Relaxed structures: Fe2TlSnO6

In Fe2TlSnO6, one Sn atom in 4 was replaced by Si or As. All runs used one cell of 40 atoms, in which the atoms and the lattice relaxed.

Si substituting for Sn in Fe2TlSnO6 (R3), 1 in 4, spin-polarized, relaxed in r2SCAN:
{"group": "R3", "cell": {"a": 10.608, "c": 14.232}, "sites": [["Fe", "3a", 0, 0, 0.2749], ["Fe", "3a", 0, 0, 0.7815], ["Fe", "9b", 0.0159, 0.5083, 0.2684], ["Fe", "9b", 0.1683, 0.8274, 0.1195], ["O", "9b", 0.0076, 0.1532, 0.5318], ["O", "9b", 0.0104, 0.6687, 0.205], ["O", "9b", 0.014, 0.1716, 0.2114], ["O", "9b", 0.0435, 0.3757, 0.7171], ["O", "9b", 0.0554, 0.8772, 0.7143], ["O", "9b", 0.1374, 0.6762, 0.7146], ["O", "9b", 0.1459, 0.1132, 0.3877], ["O", "9b", 0.1685, 0.0129, 0.8767], ["Si", "3a", 0, 0, 0.472], ["Sn", "9b", 0.1648, 0.3363, 0.8173], ["Tl", "3a", 0, 0, 0.0037], ["Tl", "9b", 0.0002, 0.4998, 0.0153]]}

Si substituting for Sn in Fe2TlSnO6 (R3), 1 in 4, spin-polarized, relaxed in PBEsol:
{"group": "R3", "cell": {"a": 10.547, "c": 14.099}, "sites": [["Fe", "3a", 0, 0, 0.2741], ["Fe", "3a", 0, 0, 0.7862], ["Fe", "9b", 0.0152, 0.5051, 0.2691], ["Fe", "9b", 0.1692, 0.8272, 0.122], ["O", "9b", 0.0019, 0.1519, 0.5338], ["O", "9b", 0.0161, 0.6731, 0.2119], ["O", "9b", 0.0179, 0.1762, 0.2139], ["O", "9b", 0.0403, 0.3703, 0.717], ["O", "9b", 0.046, 0.8707, 0.7155], ["O", "9b", 0.1295, 0.671, 0.7187], ["O", "9b", 0.1451, 0.1183, 0.3886], ["O", "9b", 0.1688, 0.0151, 0.8756], ["Si", "3a", 0, 0, 0.4735], ["Sn", "9b", 0.1665, 0.3354, 0.8199], ["Tl", "3a", 0, 0, 0.0094], ["Tl", "9b", 0.1663, 0.8324, 0.348]]}

As substituting for Sn in Fe2TlSnO6 (R3), 1 in 4, spin-polarized, relaxed in r2SCAN:
{"group": "R3", "cell": {"a": 10.684, "c": 14.322}, "sites": [["As", "3a", 0, 0, 0.4733], ["Fe", "3a", 0, 0, 0.2727], ["Fe", "3a", 0, 0, 0.7787], ["Fe", "9b", 0.0101, 0.5107, 0.271], ["Fe", "9b", 0.1621, 0.8273, 0.1186], ["O", "9b", 0.0018, 0.2855, 0.0525], ["O", "9b", 0.0069, 0.6671, 0.2024], ["O", "9b", 0.0092, 0.1571, 0.534], ["O", "9b", 0.0125, 0.1683, 0.2106], ["O", "9b", 0.0633, 0.8835, 0.7145], ["O", "9b", 0.1384, 0.6789, 0.7126], ["O", "9b", 0.1489, 0.111, 0.3873], ["O", "9b", 0.1684, 0.0135, 0.8779], ["Sn", "9b", 0.1615, 0.3353, 0.8174], ["Tl", "3a", 0, 0, 0.0023], ["Tl", "9b", 0.164, 0.3355, 0.3486]]}

As substituting for Sn in Fe2TlSnO6 (R3), 1 in 4, spin-polarized, relaxed in PBEsol (doubtful):
{"group": "R3", "cell": {"a": 10.609, "c": 14.193}, "sites": [["As", "3a", 0, 0, 0.5261], ["Fe", "3a", 0, 0, 0.2169], ["Fe", "3a", 0, 0, 0.7289], ["Fe", "9b", 0.0033, 0.507, 0.2138], ["Fe", "9b", 0.1665, 0.8243, 0.0636], ["O", "9b", 0.0053, 0.6793, 0.4613], ["O", "9b", 0.0108, 0.8007, 0.9533], ["O", "9b", 0.0152, 0.1685, 0.1242], ["O", "9b", 0.0307, 0.8814, 0.6143], ["O", "9b", 0.0448, 0.3746, 0.6153], ["O", "9b", 0.1566, 0.0018, 0.4651], ["O", "9b", 0.1728, 0.0176, 0.7891], ["O", "9b", 0.1765, 0.1218, 0.2858], ["Sn", "9b", 0.0021, 0.4959, 0.5155], ["Tl", "3a", 0, 0, 0.9938], ["Tl", "9b", 0.0051, 0.4995, 0.987]]}
